Relaxed structures: NiAs2

Films of NiAs2 with (100) faces were cut to different thicknesses. Each has the bulk's composition, and bare surfaces. The in-plane lattice was held at the bulk's, and all atoms relaxed.

The (100) surface of NiAs2 (Pnnm), 4.7 Å film, relaxed in LDA (GPAW):
6
Lattice="5.7005 0 0 0 3.5184 0 0 0 17.2694" pbc="T T F"
As 2 0 6.593
Ni 0.078 0 7.68
As 3.622 0 8.373
As 0.772 1.759 8.897
Ni 2.928 1.759 9.589
As 4.85 1.759 10.677

The (100) surface of NiAs2 (Pnnm), 7.0 Å film, relaxed in LDA (GPAW):
9
Lattice="5.7005 0 0 0 3.5184 0 0 0 19.6002" pbc="T T F"
As 1.946 0 6.539
Ni 0.004 0 7.669
As 3.52 0 8.375
As 0.784 1.759 8.786
Ni 2.85 1.759 9.8
As 4.916 1.759 10.814
As 2.18 0 11.225
Ni 5.697 0 11.932
As 3.754 0 13.061

The (100) surface of NiAs2 (Pnnm), 9.3 Å film, relaxed in LDA (GPAW):
12
Lattice="5.7005 0 0 0 3.5184 0 0 0 21.931" pbc="T T F"
As 2.01 0 6.583
Ni 0.044 0 7.67
As 3.582 0 8.419
As 0.796 1.759 8.792
Ni 2.854 1.759 9.847
As 4.966 1.759 10.756
As 2.116 0 11.175
Ni 0.004 0 12.084
As 3.646 0 13.139
As 0.731 1.759 13.512
Ni 2.894 1.759 14.261
As 4.86 1.759 15.348

The (100) surface of NiAs2 (Pnnm), 11.7 Å film, relaxed in LDA (GPAW):
15
Lattice="5.7005 0 0 0 3.5184 0 0 0 24.2618" pbc="T T F"
As 1.939 0 6.574
Ni 5.691 0 7.688
As 3.522 0 8.4
As 0.758 1.759 8.807
Ni 2.818 1.759 9.84
As 4.92 1.759 10.785
As 2.104 0 11.174
Ni 0 0 12.131
As 3.597 0 13.088
As 0.78 1.759 13.476
Ni 2.883 1.759 14.422
As 4.942 1.759 15.455
As 2.178 0 15.862
Ni 0.009 0 16.574
As 3.762 0 17.688
